Computed properties of MgHfIrAl (F-43m)

The starting structure is a calculated one from the Open Quantum Materials Database.

How was it computed?
r2SCAN: meta-GGA DFT (VASP), gave the structure
HSE06: hybrid DFT (VASP), relaxed for itself
PBEsol: plane-wave DFT (Quantum ESPRESSO), relaxed for itself
RPA@r2SCAN: random-phase approximation (VASP), at the r2SCAN geometry

Computing times, on virtual CPUs of a shared Intel Xeon server
Method | k-points | One run
r2SCAN (VASP) | 8×8×8 | not given
r2SCAN (GPAW) | 8×8×8 | 55 s on 2 CPUs
PBEsol (Quantum ESPRESSO) | 8×8×8 | not given
OFR2 (VASP) | 8×8×8 | not given
SCAN (VASP) | 8×8×8 | not given
HSE06 (VASP) | 4×4×4 | not given
HSE03 (VASP) | 4×4×4 | not given
RPA@r2SCAN (VASP) | n/a | not given
One run is the wall time to compute the 4-atom cell from scratch, at fixed geometry with those k-points, plus any analysis of its bands, orbitals and charges, which differs between methods. Semilocal runs correct the energies, forces and stresses of HSE06 (VASP) and HSE03 (VASP) for a coarse k-mesh, and a single run's time leaves them out. The RPA's time for a cell covers about twenty starts of its program, on the primitive cell and several k-meshes, which count as one run.

Spin-orbit coupling is left out of the properties listed below, though the crystal holds Ir. The RPA's numerical error is about 5 meV per atom in a crystal with a clear gap and 15 in one without, or at times three times that, so it doesn't resolve smaller differences. The HSE06 k-mesh is coarse, which can put its gap about 0.05 eV off.

What does the calculation predict?
Property | Method and value
Band gap (eV) | r2SCAN gives 1.23, HSE06 gives 1.55, PBEsol gives 1.00
Formation energy (eV/atom) | r2SCAN gives −0.732, HSE06 gives −0.782, PBEsol gives −0.613, RPA@r2SCAN gives −0.653
Volume per atom (Å³) | r2SCAN gives 16.23, HSE06 gives 16.14, PBEsol gives 16.20
Harmonic-mean electron mass (m_e) | r2SCAN gives 1.246, HSE06 gives 1.136, PBEsol gives 1.188
Harmonic-mean hole mass (m_e) | r2SCAN gives 0.61, HSE06 gives 0.57, PBEsol gives 0.62
Highest TO phonon at Γ (cm⁻¹) | r2SCAN gives 343, PBEsol gives 337

In r2SCAN the gap is indirect; the valence edge is mainly Ir d and Hf d; the conduction edge is mainly Ir d.

What is known of its stability?
At 0 K, r2SCAN finds no imaginary vibration at the zone centre.

Where are the atoms?
Cubic, F-43m (No. 216), with a = 6.380 Å
Mg 4a (0, 0, 0)
Al 4d (1/4, 1/4, 3/4)
Hf 4c (1/4, 1/4, 1/4)
Ir 4b (0, 0, 1/2)